Relaxed structures: Ta8Zn

The outermost plane of Ta on both faces of a (110) film of Ta8Zn was replaced by Ti, Zr or Nb. The film has 18 atoms in its cell. They relaxed, at the in-plane lattice that an earlier step gave it.

A (110) film of Ta8Zn, about 14 Å thick, relaxed in PBEsol:
18
Lattice="3.3814 0 0 -1.6907 6.7839 0 0 0 24.2759" pbc="T T F"
Ta 1.691 2.26 6.55
Ta 0 4.524 6.55
Ta 0 0 6.685
Ta 0 2.206 8.714
Ta 1.691 4.578 8.714
Zn 1.691 0 8.853
Ta 0 0 11.013
Ta 1.691 2.241 10.986
Ta 0 4.543 10.986
Ta 1.691 0 13.263
Ta 0 2.241 13.29
Ta 1.691 4.543 13.29
Zn 0 0 15.423
Ta 1.691 2.206 15.562
Ta 0 4.578 15.562
Ta 1.691 0 17.591
Ta 0 2.26 17.726
Ta 1.691 4.524 17.726

A (110) film of Ta8Zn, about 14 Å thick, with Ti for the outermost Ta, spin-polarized, relaxed in PBEsol:
18
Lattice="3.3814 0 0 -1.6907 6.7839 0 0 0 24.1756" pbc="T T F"
Ti 1.691 2.272 6.578
Ti 0 4.512 6.578
Ti 0 0 6.715
Ta 0 2.224 8.679
Ta 1.691 4.56 8.679
Zn 1.691 0 8.786
Ta 1.691 2.242 10.935
Ta 0 4.541 10.935
Ta 0 0 10.956
Ta 1.691 0 13.22
Ta 0 2.242 13.24
Ta 1.691 4.541 13.24
Zn 0 0 15.39
Ta 1.691 2.224 15.497
Ta 0 4.56 15.497
Ti 1.691 0 17.46
Ti 0 2.272 17.598
Ti 1.691 4.512 17.598

A (110) film of Ta8Zn, about 14 Å thick, with Zr for the outermost Ta, relaxed in PBEsol:
18
Lattice="3.3814 0 0 -1.6907 6.7839 0 0 0 24.1756" pbc="T T F"
Zr 1.691 2.267 6.302
Zr 0 4.517 6.302
Zr 0 0 6.556
Ta 0 2.238 8.68
Ta 1.691 4.545 8.68
Zn 1.691 0 8.815
Ta 1.691 2.249 10.936
Ta 0 4.535 10.936
Ta 0 0 10.962
Ta 1.691 0 13.213
Ta 0 2.249 13.239
Ta 1.691 4.535 13.239
Zn 0 0 15.36
Ta 1.691 2.238 15.496
Ta 0 4.545 15.496
Zr 1.691 0 17.62
Zr 0 2.267 17.874
Zr 1.691 4.517 17.874

A (110) film of Ta8Zn, about 14 Å thick, with Nb for the outermost Ta, relaxed in PBEsol:
18
Lattice="3.3814 0 0 -1.6907 6.7839 0 0 0 24.1756" pbc="T T F"
Nb 1.691 2.253 6.524
Nb 0 4.531 6.524
Nb 0 0 6.613
Ta 0 2.203 8.682
Ta 1.691 4.581 8.682
Zn 1.691 0 8.779
Ta 1.691 2.24 10.935
Ta 0 4.544 10.935
Ta 0 0 10.958
Ta 1.691 0 13.218
Ta 0 2.24 13.241
Ta 1.691 4.544 13.241
Zn 0 0 15.396
Ta 1.691 2.203 15.494
Ta 0 4.581 15.494
Nb 1.691 0 17.563
Nb 0 2.253 17.652
Nb 1.691 4.531 17.652
